Orthorhombic TaIrSi2 from first principles

This crystal was built from TiIrSi2 (Pmn21; itself made from TiSi by substitution) by replacing Ti by Ta.

We optimised the atoms and lattice with plane-wave PBE in VASP, keeping the symmetry. For comparison we relaxed it with the machine-learned potential PET-MAD-S 1.6.

Computing times, on virtual CPUs of a shared server
Method | k-points | One run
PBE (VASP) | 9×6×7 | 3.4 min on 1 CPU
r2SCAN (VASP) | 9×6×7 | 3.5 min on 2 CPUs
PET-MAD-S 1.6 | n/a | under 1 s on 1 CPU
One run is the wall time to compute the 8-atom cell from scratch, at fixed geometry with those k-points, plus any analysis of its bands, orbitals and charges, which differs between methods.

The density of states is a broadened average over interpolated bands, and can be 20% or more from the value at the Fermi level itself.

The crystal is orthorhombic (Pmn21). Its primitive cell in POSCAR format:
TaIrSi2
1.0
4.1307 0 0
0 5.5944 0
0 0 5.0289
Si Ta Ir
4 2 2
Direct
0 0.2254 0.8568
0.5 0.3403 0.1422
0.5 0.7746 0.3568
0 0.6597 0.6422
0 0.0889 0.3608
0.5 0.9111 0.8608
0.5 0.3955 0.6402
0 0.6045 0.1402

Formation energy (eV/atom): PBE gives −0.387, PET-MAD-S 1.6 gives −0.407
Volume per atom (Å³): PBE gives 14.53, PET-MAD-S 1.6 gives 14.28
Bulk modulus (GPa): PET-MAD-S 1.6 gives 213
Density of states at E_F (states/eV per atom): PBE gives 0.39

It has no band gap in PBE, and the states at the Fermi level are mainly Ta d and Ir d.

At 0 K, PET-MAD-S 1.6 finds it unstable, with imaginary vibration in a supercell of 64 atoms (down to 38i cm⁻¹).